Relaxed structures: ZrN

Films of ZrN with (001) faces were cut to different thicknesses. Each has the bulk's composition, and bare surfaces. The in-plane lattice was held at the bulk's, and all atoms relaxed.

The (001) surface of ZrN (Fm-3m), 6.8 Å film, relaxed in LDA (CP2K):
6
Lattice="3.1975 0 0 0 3.1975 0 0 0 17.5514" pbc="T T F"
N 1.599 1.599 6.445
Zr 0 0 6.639
N 0 0 8.776
Zr 1.599 1.599 8.776
Zr 0 0 10.912
N 1.599 1.599 11.106

The (001) surface of ZrN (Fm-3m), 9.1 Å film, relaxed in LDA (CP2K):
8
Lattice="3.1975 0 0 0 3.1975 0 0 0 19.8271" pbc="T T F"
N 1.599 1.599 6.496
Zr 0 0 6.627
N 0 0 8.741
Zr 1.599 1.599 8.816
Zr 0 0 11.011
N 1.599 1.599 11.086
Zr 1.599 1.599 13.2
N 0 0 13.331

The (001) surface of ZrN (Fm-3m), 11.4 Å film, relaxed in LDA (CP2K):
10
Lattice="3.1975 0 0 0 3.1975 0 0 0 22.1028" pbc="T T F"
N 1.599 1.599 6.472
Zr 0 0 6.635
N 0 0 8.791
Zr 1.599 1.599 8.793
Zr 0 0 11.051
N 1.599 1.599 11.051
N 0 0 13.312
Zr 1.599 1.599 13.31
Zr 0 0 15.468
N 1.599 1.599 15.63

The (001) surface of ZrN (Fm-3m), 13.7 Å film, relaxed in r2SCAN (VASP):
12
Lattice="3.244 0 0 0 3.244 0 0 0 24.3786" pbc="T T F"
N 1.622 1.622 6.402
Zr 0 0 6.576
N 0 0 8.715
Zr 1.622 1.622 8.776
Zr 0 0 11.004
N 1.622 1.622 11.098
N 0 0 13.281
Zr 1.622 1.622 13.375
Zr 0 0 15.602
N 1.622 1.622 15.663
Zr 1.622 1.622 17.803
N 0 0 17.976

The (001) surface of ZrN (Fm-3m), 13.7 Å film, relaxed in LDA (CP2K):
12
Lattice="3.1975 0 0 0 3.1975 0 0 0 24.3786" pbc="T T F"
N 1.599 1.599 6.494
Zr 0 0 6.654
N 0 0 8.77
Zr 1.599 1.599 8.828
Zr 0 0 11.03
N 1.599 1.599 11.107
N 0 0 13.272
Zr 1.599 1.599 13.349
Zr 0 0 15.55
N 1.599 1.599 15.608
Zr 1.599 1.599 17.725
N 0 0 17.885
